Relaxed structures: In2Ga2As3Sb

One point defect at a time was put into In2Ga2As3Sb: Sb-on-Ga antisite (next to 2 As and 2 Sb); Ga vacancy (next to 4 As). The perfect cell has 32 atoms. Its lattice was held, and the atoms relaxed.

A neutral Sb-on-Ga antisite (next to 2 As and 2 Sb) in In2Ga2As3Sb (Pmm2), 32-atom cell, spin-polarized, relaxed in r2SCAN:
{"group": "Fmm2", "cell": {"a": 16.929, "b": 16.992, "c": 12.037}, "sites": [["As", "8d", 0.1218, 0, 0.0101], ["As", "8d", 0.1537, 0, 0.5055], ["As", "16e", 0.1277, 0.2482, 0.0097], ["As", "16e", 0.2495, 0.1261, 0.2382], ["Ga", "4a", 0, 0, 0.1172], ["Ga", "8b", 0.25, 0.25, 0.1267], ["Ga", "8c", 0, 0.2467, 0.1153], ["Ga", "8d", 0.2369, 0, 0.1321], ["In", "16e", 0.1328, 0.1233, 0.8792], ["In", "16e", 0.1347, 0.126, 0.3823], ["Sb", "4a", 0, 0, 0.5864], ["Sb", "8c", 0, 0.1234, 0.2486], ["Sb", "8c", 0, 0.1264, 0.7412]]}

A neutral Sb-on-Ga antisite (next to 2 As and 2 Sb) in In2Ga2As3Sb (Pmm2), 32-atom cell, spin-polarized, relaxed in PBEsol:
{"group": "Fmm2", "cell": {"a": 16.871, "b": 16.974, "c": 11.989}, "sites": [["As", "8d", 0.1236, 0, 0.0097], ["As", "8d", 0.1515, 0, 0.5038], ["As", "16e", 0.1279, 0.2484, 0.0096], ["As", "16e", 0.2497, 0.1264, 0.2383], ["Ga", "4a", 0, 0, 0.1156], ["Ga", "8b", 0.25, 0.25, 0.1267], ["Ga", "8c", 0, 0.2467, 0.1145], ["Ga", "8d", 0.2387, 0, 0.1341], ["In", "16e", 0.1332, 0.1237, 0.8799], ["In", "16e", 0.134, 0.1268, 0.3811], ["Sb", "4a", 0, 0, 0.5905], ["Sb", "8c", 0, 0.1233, 0.2472], ["Sb", "8c", 0, 0.1277, 0.7429]]}

A neutral Ga vacancy (next to 4 As) in In2Ga2As3Sb (Pmm2), 32-atom cell, relaxed in r2SCAN:
{"group": "Fmm2", "cell": {"a": 16.929, "b": 16.992, "c": 12.037}, "sites": [["As", "8c", 0, 0.1192, 0.9757], ["As", "8c", 0, 0.1231, 0.4942], ["As", "8d", 0.1175, 0, 0.7734], ["As", "8d", 0.1191, 0, 0.2546], ["As", "16e", 0.1209, 0.2499, 0.2596], ["Ga", "4a", 0, 0, 0.3789], ["Ga", "8b", 0.25, 0.25, 0.3628], ["Ga", "8c", 0, 0.2495, 0.886], ["Ga", "8d", 0.2493, 0, 0.3541], ["In", "16e", 0.1135, 0.1266, 0.1237], ["In", "16e", 0.1197, 0.1203, 0.6361], ["Sb", "16e", 0.2499, 0.1234, 0.4908]]}

A neutral Ga vacancy (next to 4 As) in In2Ga2As3Sb (Pmm2), 32-atom cell, relaxed in PBEsol:
{"group": "Fmm2", "cell": {"a": 16.871, "b": 16.974, "c": 11.989}, "sites": [["As", "8c", 0, 0.116, 0.9723], ["As", "8c", 0, 0.1236, 0.4942], ["As", "8d", 0.1137, 0, 0.777], ["As", "8d", 0.1196, 0, 0.2542], ["As", "16e", 0.1207, 0.25, 0.259], ["Ga", "4a", 0, 0, 0.3789], ["Ga", "8b", 0.25, 0.25, 0.363], ["Ga", "8c", 0, 0.2485, 0.8862], ["Ga", "8d", 0.2494, 0, 0.8537], ["In", "16e", 0.1127, 0.1264, 0.123], ["In", "16e", 0.1195, 0.1195, 0.637], ["Sb", "16e", 0.2498, 0.1231, 0.4913]]}
